Relaxed structures: MgScAlO4

In strained MgScAlO4, one Al atom in 4 was replaced by Ti, Ge or Sn. All runs used one cell of 28 atoms, in which the atoms and the lattice normal to the strained plane relaxed.

Ti substituting for Al in MgScAlO4 (R3m), under +0.5% of biaxial strain in the (0001) plane (on the ordered crystal's own axes), 1 in 4, spin-polarized, relaxed in PBE (VASP):
{"group": "R3m", "cell": {"a": 6.571, "c": 25.286}, "sites": [["Al", "9b", 0.0003, 0.5002, 0.213], ["Mg", "3a", 0, 0, 0.7833], ["Mg", "9b", 0.1676, 0.3351, 0.1156], ["O", "3a", 0, 0, 0.1333], ["O", "3a", 0, 0, 0.2913], ["O", "3a", 0, 0, 0.7038], ["O", "3a", 0, 0, 0.8789], ["O", "9b", 0.1669, 0.3337, 0.0365], ["O", "9b", 0.1669, 0.3338, 0.6212], ["O", "9b", 0.1673, 0.3347, 0.4711], ["O", "9b", 0.1746, 0.3491, 0.2118], ["Sc", "3a", 0, 0, 0.9957], ["Sc", "9b", 0.1676, 0.3352, 0.3302], ["Ti", "3a", 0, 0, 0.2144]]}

Ge substituting for Al in MgScAlO4 (R3m), under +0.5% of biaxial strain in the (0001) plane (on the ordered crystal's own axes), 1 in 4, spin-polarized, relaxed in PBE (VASP):
{"group": "R3m", "cell": {"a": 6.571, "c": 25.312}, "sites": [["Al", "9b", 0.1672, 0.3343, 0.5468], ["Ge", "3a", 0, 0, 0.2128], ["Mg", "3a", 0, 0, 0.783], ["Mg", "9b", 0.1691, 0.3381, 0.1155], ["O", "3a", 0, 0, 0.1334], ["O", "3a", 0, 0, 0.2906], ["O", "3a", 0, 0, 0.7036], ["O", "3a", 0, 0, 0.8791], ["O", "9b", 0.1673, 0.3346, 0.0366], ["O", "9b", 0.1676, 0.3352, 0.6215], ["O", "9b", 0.1677, 0.3354, 0.4712], ["O", "9b", 0.1751, 0.3503, 0.212], ["Sc", "3a", 0, 0, 0.9961], ["Sc", "9b", 0.1677, 0.3353, 0.3299]]}

Sn substituting for Al in MgScAlO4 (R3m), under +0.5% of biaxial strain in the (0001) plane (on the ordered crystal's own axes), 1 in 4, spin-polarized, relaxed in PBE (VASP):
{"group": "R3m", "cell": {"a": 6.571, "c": 25.728}, "sites": [["Al", "9b", 0.1676, 0.3352, 0.5471], ["Mg", "3a", 0, 0, 0.7827], ["Mg", "9b", 0.1706, 0.3412, 0.1139], ["O", "3a", 0, 0, 0.1288], ["O", "3a", 0, 0, 0.2939], ["O", "3a", 0, 0, 0.7041], ["O", "3a", 0, 0, 0.8792], ["O", "9b", 0.1677, 0.3354, 0.0365], ["O", "9b", 0.1681, 0.3363, 0.4713], ["O", "9b", 0.1684, 0.3368, 0.6219], ["O", "9b", 0.1834, 0.3668, 0.2123], ["Sc", "3a", 0, 0, 0.9965], ["Sc", "9b", 0.1681, 0.3362, 0.3307], ["Sn", "3a", 0, 0, 0.2123]]}
